Zr3RhN (Cmcm)

The starting structure is a calculated one from the Alexandria database (agm002224440).

The geometry is from r2SCAN (our DFT code, 500 eV cutoff) under symmetry constraints. Single-point runs followed with the hybrid HSE06 (our DFT code). Values from PBEsol (our DFT code) and the machine-learned potential PET-MAD-S 1.6 follow a separate relaxation.

Computing times, on virtual CPUs of a shared AMD EPYC server
Method | k-points | One run
r2SCAN (our DFT code) | 11×11×4 | 1.9 min on 1 CPU
r2SCAN (VASP) | 11×11×4 | not given
PBEsol (our DFT code) | 11×11×4 | 63 s on 1 CPU
r2SCAN+SOC (our DFT code) | 11×11×4 | 82 s on 4 CPUs
MGGAC (VASP) | 11×11×4 | not given
HSE06 (our DFT code) | 10×10×4 | 44 s on 12 CPUs
PET-MAD-S 1.6 | n/a | under 1 s on 1 CPU
One run is the wall time to compute the 10-atom cell from scratch, at fixed geometry with those k-points, plus any analysis of its bands, orbitals and charges, which differs between methods.

HSE06 tends to make a metal's bands too wide and its moments too large, so a GGA is often nearer to measurement. The density of states is a broadened average over interpolated bands, and can be 20% or more from the value at the Fermi level itself.

The crystal is orthorhombic, Cmcm (No. 63), with a = 3.283 Å, b = 11.537 Å, c = 8.900 Å. Its sites are N 4a (0, 0, 0); Zr 4c (0, 0.0582, 3/4), 8f (0, 0.6290, 0.060); Rh 4c (0, 0.2521, 1/4).

Property | Method and value
Formation energy (eV/atom) | r2SCAN gives −1.204, PBEsol gives −1.162, PET-MAD-S 1.6 gives −1.234
Volume per atom (Å³) | r2SCAN gives 16.86, PBEsol gives 16.38, PET-MAD-S 1.6 gives 16.83
Bulk modulus (GPa) | PBEsol gives 176, PET-MAD-S 1.6 gives 150
Density of states at E_F (states/eV per atom) | r2SCAN gives 0.54, HSE06 gives 0.34, PBEsol gives 0.62
Shear modulus (GPa) | PBEsol gives 77, PET-MAD-S 1.6 gives 56
Debye temperature from elasticity (K) | PBEsol gives 409, PET-MAD-S 1.6 gives 352
Highest phonon at Γ (cm⁻¹) | PBEsol gives 489, PET-MAD-S 1.6 gives 500

It has no band gap in r2SCAN. It has none in HSE06 either.

At 0 K, PBEsol finds no imaginary vibration at the zone centre, though PET-MAD-S 1.6 finds it unstable, with imaginary vibration in a supercell of 80 atoms (down to 33i cm⁻¹).